Crystal record: Ga7AlTeSe7 (P3m1)

The starting structure is that of GaSe (P6_3mc), with 1/8 of the Ga replaced by Al and 1/8 of the Se replaced by Te in one ordered arrangement.

Method
Structure relaxed by HSE06+D3 in the program VASP. Relaxed separately: r2SCAN+D3(BJ) (VASP) and the machine-learned potential MACE-MPA-0+D3(BJ).

Computing times, on virtual CPUs of a shared Intel Xeon server
Method | k-points | One run
HSE06+D3 (VASP) | 3×3×1 | not given
r2SCAN+D3(BJ) (VASP) | 7×7×1 | not given
r2SCAN (GPAW) | 7×7×1 | 4.4 min on 2 CPUs
DD-RSH-CAM (VASP) | 4×4×1 | not given
MACE-MPA-0+D3(BJ) | n/a | under 1 s on 1 CPU
One run is the wall time to compute the 16-atom cell from scratch, at fixed geometry with those k-points, plus any analysis of its bands, orbitals and charges, which differs between methods. One run of DD-RSH-CAM (VASP) leaves out the run for its permittivity. Semilocal runs correct the energies, forces and stresses of HSE06+D3 (VASP) for a coarse k-mesh, and a single run's time leaves them out.

Spin-orbit coupling is left out of the properties listed below, though the crystal holds Te. HSE06+D3 (VASP): In tests on layered crystals, this functional mostly had a layer's own lattice within 1%, but put the layers 2 to 3% too far apart. The HSE06+D3 k-mesh is coarse, which can put its gap about 0.1 eV off.

Structure
The crystal is trigonal (P3m1). Its primitive cell in extended XYZ format, in Å:
16
Lattice="3.2896 1.8992 0 -3.2896 1.8992 0 0 0 33.1063" pbc="T T T"
Al -1.097 1.899 9.507
Ga -1.097 1.899 7.011
Ga 0 0 17.686
Ga 1.097 1.899 23.817
Ga 0 0 1.323
Ga 1.097 1.899 26.258
Ga 0 0 31.979
Ga 0 0 15.236
Se 1.097 1.899 30.844
Se 1.097 1.899 2.457
Se 0 0 10.612
Se 0 0 5.869
Se -1.097 1.899 18.821
Se 0 0 27.393
Se -1.097 1.899 14.1
Te 0 0 22.435

Stability
At 0 K, MACE-MPA-0+D3(BJ) finds no imaginary vibration in a supercell of 64 atoms.

Properties
Band gap (eV): HSE06+D3 gives 1.55, r2SCAN+D3(BJ) gives 1.10
Formation energy (eV/atom): r2SCAN+D3(BJ) gives −0.650, MACE-MPA-0+D3(BJ) gives −0.570
Volume per atom (Å³): HSE06+D3 gives 25.85, r2SCAN+D3(BJ) gives 25.25, MACE-MPA-0+D3(BJ) gives 25.22
Bulk modulus (GPa): MACE-MPA-0+D3(BJ) gives 36

In HSE06+D3 the gap is direct; the valence edge is mainly Te p. Rev-vdW-DF2 in the program VASP disagrees on the band gap, giving 0.49 eV. Local-orbital LDA in the program SIESTA disagrees on the band gap, giving 0.54 eV.